Relaxed structures: Ti6Rh7Al16

One point defect at a time was put into Ti6Rh7Al16: Ti vacancy; Rh-on-Ti antisite; Mg interstitial. The perfect cell has 29 atoms. Its lattice was held, and the atoms relaxed.

Ti6Rh7Al16 (Fm-3m), relaxed in vdW-DF2 (VASP):
{"group": "Fm-3m", "cell": {"a": 12.3}, "sites": [["Al", "32f", 0.1205, 0.1205, 0.1205], ["Al", "32f", 0.1573, 0.1573, 0.3427], ["Rh", "4a", 0, 0, 0], ["Rh", "24d", 0, 0.25, 0.25], ["Ti", "24e", 0, 0, 0.3255]]}

Ti6Rh7Al16 (Fm-3m), relaxed in r2SCAN+rVV10 (our DFT code):
{"group": "Fm-3m", "cell": {"a": 12.02}, "sites": [["Al", "32f", 0.1199, 0.1199, 0.1199], ["Al", "32f", 0.159, 0.159, 0.341], ["Rh", "4a", 0, 0, 0], ["Rh", "24d", 0, 0.25, 0.25], ["Ti", "24e", 0, 0, 0.3205]]}

Ti6Rh7Al16 (Fm-3m), relaxed in rev-vdW-DF2 (CP2K):
{"group": "Fm-3m", "cell": {"a": 12.105}, "sites": [["Al", "32f", 0.1202, 0.1202, 0.1202], ["Al", "32f", 0.1579, 0.1579, 0.3421], ["Rh", "4a", 0, 0, 0], ["Rh", "24d", 0, 0.25, 0.25], ["Ti", "24e", 0, 0, 0.3225]]}

A neutral Ti vacancy in Ti6Rh7Al16 (Fm-3m), 29-atom cell, relaxed in r2SCAN (our DFT code):
{"group": "I4mm", "cell": {"a": 8.517, "c": 12.044}, "sites": [["Al", "8d", 0, 0.2365, 0.123], ["Al", "8d", 0, 0.2451, 0.8772], ["Al", "8d", 0, 0.2778, 0.347], ["Al", "8d", 0, 0.3185, 0.6543], ["Rh", "2a", 0, 0, 0.9972], ["Rh", "4b", 0, 0.5, 0.4944], ["Rh", "8c", 0.2476, 0.2476, 0.7492], ["Ti", "2a", 0, 0, 0.6532], ["Ti", "8c", 0.2155, 0.2155, 0.5093]]}

A neutral Ti vacancy in Ti6Rh7Al16 (Fm-3m), 29-atom cell, relaxed in PBEsol (our DFT code):
{"group": "I4mm", "cell": {"a": 8.494, "c": 12.013}, "sites": [["Al", "8d", 0, 0.236, 0.1225], ["Al", "8d", 0, 0.2454, 0.8767], ["Al", "8d", 0, 0.2735, 0.3484], ["Al", "8d", 0, 0.3187, 0.6537], ["Rh", "2a", 0, 0, 0.9962], ["Rh", "4b", 0, 0.5, 0.4937], ["Rh", "8c", 0.2475, 0.2475, 0.7488], ["Ti", "2a", 0, 0, 0.6567], ["Ti", "8c", 0.2159, 0.2159, 0.5095]]}

A neutral Ti vacancy in Ti6Rh7Al16 (Fm-3m), 29-atom cell, relaxed in r2SCAN+rVV10 (our DFT code):
{"group": "I4mm", "cell": {"a": 8.499, "c": 12.02}, "sites": [["Al", "8d", 0, 0.2363, 0.1231], ["Al", "8d", 0, 0.2451, 0.877], ["Al", "8d", 0, 0.2754, 0.3477], ["Al", "8d", 0, 0.3185, 0.6541], ["Rh", "2a", 0, 0, 0.9972], ["Rh", "4b", 0, 0.5, 0.4941], ["Rh", "8c", 0.2476, 0.2476, 0.7492], ["Ti", "2a", 0, 0, 0.6519], ["Ti", "8c", 0.2163, 0.2163, 0.5093]]}

A neutral Rh-on-Ti antisite in Ti6Rh7Al16 (Fm-3m), 29-atom cell, relaxed in r2SCAN (our DFT code):
{"group": "I4mm", "cell": {"a": 8.517, "c": 12.044}, "sites": [["Al", "8d", 0, 0.2372, 0.1156], ["Al", "8d", 0, 0.2437, 0.8768], ["Al", "8d", 0, 0.3066, 0.338], ["Al", "8d", 0, 0.3244, 0.6573], ["Rh", "2a", 0, 0, 0.3982], ["Rh", "2a", 0, 0, 0.992], ["Rh", "4b", 0, 0.5, 0.4939], ["Rh", "8c", 0.2497, 0.2497, 0.7466], ["Ti", "2a", 0, 0, 0.6688], ["Ti", "8c", 0.1929, 0.1929, 0.504]]}

A neutral Rh-on-Ti antisite in Ti6Rh7Al16 (Fm-3m), 29-atom cell, relaxed in PBEsol (our DFT code):
{"group": "I4mm", "cell": {"a": 8.494, "c": 12.013}, "sites": [["Al", "8d", 0, 0.2369, 0.1158], ["Al", "8d", 0, 0.2439, 0.8765], ["Al", "8d", 0, 0.3033, 0.3392], ["Al", "8d", 0, 0.3236, 0.6564], ["Rh", "2a", 0, 0, 0.3999], ["Rh", "2a", 0, 0, 0.9918], ["Rh", "4b", 0, 0.5, 0.4937], ["Rh", "8c", 0.249, 0.249, 0.746], ["Ti", "2a", 0, 0, 0.6677], ["Ti", "8c", 0.1937, 0.1937, 0.5043]]}

A neutral Rh-on-Ti antisite in Ti6Rh7Al16 (Fm-3m), 29-atom cell, relaxed in vdW-DF2 (VASP):
{"group": "I4mm", "cell": {"a": 8.698, "c": 12.3}, "sites": [["Al", "8d", 0, 0.2393, 0.1158], ["Al", "8d", 0, 0.2456, 0.8764], ["Al", "8d", 0, 0.299, 0.3404], ["Al", "8d", 0, 0.3203, 0.6547], ["Rh", "2a", 0, 0, 0.4039], ["Rh", "2a", 0, 0, 0.9925], ["Rh", "4b", 0, 0.5, 0.4933], ["Rh", "8c", 0.2485, 0.2485, 0.7462], ["Ti", "2a", 0, 0, 0.6632], ["Ti", "8c", 0.1948, 0.1948, 0.505]]}

A neutral Rh-on-Ti antisite in Ti6Rh7Al16 (Fm-3m), 29-atom cell, relaxed in r2SCAN+rVV10 (our DFT code):
{"group": "I4mm", "cell": {"a": 8.499, "c": 12.02}, "sites": [["Al", "8d", 0, 0.2372, 0.1157], ["Al", "8d", 0, 0.2436, 0.8768], ["Al", "8d", 0, 0.3069, 0.3381], ["Al", "8d", 0, 0.3245, 0.6573], ["Rh", "2a", 0, 0, 0.3974], ["Rh", "2a", 0, 0, 0.992], ["Rh", "4b", 0, 0.5, 0.4939], ["Rh", "8c", 0.2498, 0.2498, 0.7466], ["Ti", "2a", 0, 0, 0.6687], ["Ti", "8c", 0.1932, 0.1932, 0.5039]]}

A neutral Rh-on-Ti antisite in Ti6Rh7Al16 (Fm-3m), 29-atom cell, relaxed in rev-vdW-DF2 (CP2K):
{"group": "I4mm", "cell": {"a": 8.559, "c": 12.105}, "sites": [["Al", "8d", 0, 0.2372, 0.1161], ["Al", "8d", 0, 0.2444, 0.8763], ["Al", "8d", 0, 0.3025, 0.3394], ["Al", "8d", 0, 0.3226, 0.6558], ["Rh", "2a", 0, 0, 0.4013], ["Rh", "2a", 0, 0, 0.9918], ["Rh", "4b", 0, 0.5, 0.4936], ["Rh", "8c", 0.2489, 0.2489, 0.746], ["Ti", "2a", 0, 0, 0.667], ["Ti", "8c", 0.1935, 0.1935, 0.5045]]}

A neutral Mg interstitial in Ti6Rh7Al16 (Fm-3m), 29-atom cell, relaxed in r2SCAN (our DFT code):
{"group": "Fm-3m", "cell": {"a": 12.044}, "sites": [["Al", "32f", 0.1221, 0.1221, 0.1221], ["Al", "32f", 0.1505, 0.1505, 0.3495], ["Mg", "4b", 0, 0, 0.5], ["Rh", "4a", 0, 0, 0], ["Rh", "24d", 0, 0.25, 0.25], ["Ti", "24e", 0, 0, 0.2816]]}

A neutral Mg interstitial in Ti6Rh7Al16 (Fm-3m), 29-atom cell, relaxed in PBEsol (our DFT code):
{"group": "Fm-3m", "cell": {"a": 12.013}, "sites": [["Al", "32f", 0.1221, 0.1221, 0.1221], ["Al", "32f", 0.1504, 0.1504, 0.3496], ["Mg", "4b", 0, 0, 0.5], ["Rh", "4a", 0, 0, 0], ["Rh", "24d", 0, 0.25, 0.25], ["Ti", "24e", 0, 0, 0.281]]}

A neutral Mg interstitial in Ti6Rh7Al16 (Fm-3m), 29-atom cell, relaxed in vdW-DF2 (VASP):
{"group": "Fm-3m", "cell": {"a": 12.3}, "sites": [["Al", "32f", 0.1227, 0.1227, 0.1227], ["Al", "32f", 0.1477, 0.1477, 0.3523], ["Mg", "4b", 0, 0, 0.5], ["Rh", "4a", 0, 0, 0], ["Rh", "24d", 0, 0.25, 0.25], ["Ti", "24e", 0, 0, 0.2805]]}

A neutral Mg interstitial in Ti6Rh7Al16 (Fm-3m), 29-atom cell, relaxed in r2SCAN+rVV10 (our DFT code):
{"group": "Fm-3m", "cell": {"a": 12.02}, "sites": [["Al", "32f", 0.1221, 0.1221, 0.1221], ["Al", "32f", 0.1506, 0.1506, 0.3494], ["Mg", "4b", 0, 0, 0.5], ["Rh", "4a", 0, 0, 0], ["Rh", "24d", 0, 0.25, 0.25], ["Ti", "24e", 0, 0, 0.2817]]}

A neutral Mg interstitial in Ti6Rh7Al16 (Fm-3m), 29-atom cell, relaxed in rev-vdW-DF2 (CP2K):
{"group": "Fm-3m", "cell": {"a": 12.105}, "sites": [["Al", "32f", 0.1224, 0.1224, 0.1224], ["Al", "32f", 0.1503, 0.1503, 0.3497], ["Mg", "4b", 0, 0, 0.5], ["Rh", "4a", 0, 0, 0], ["Rh", "24d", 0, 0.25, 0.25], ["Ti", "24e", 0, 0, 0.2804]]}
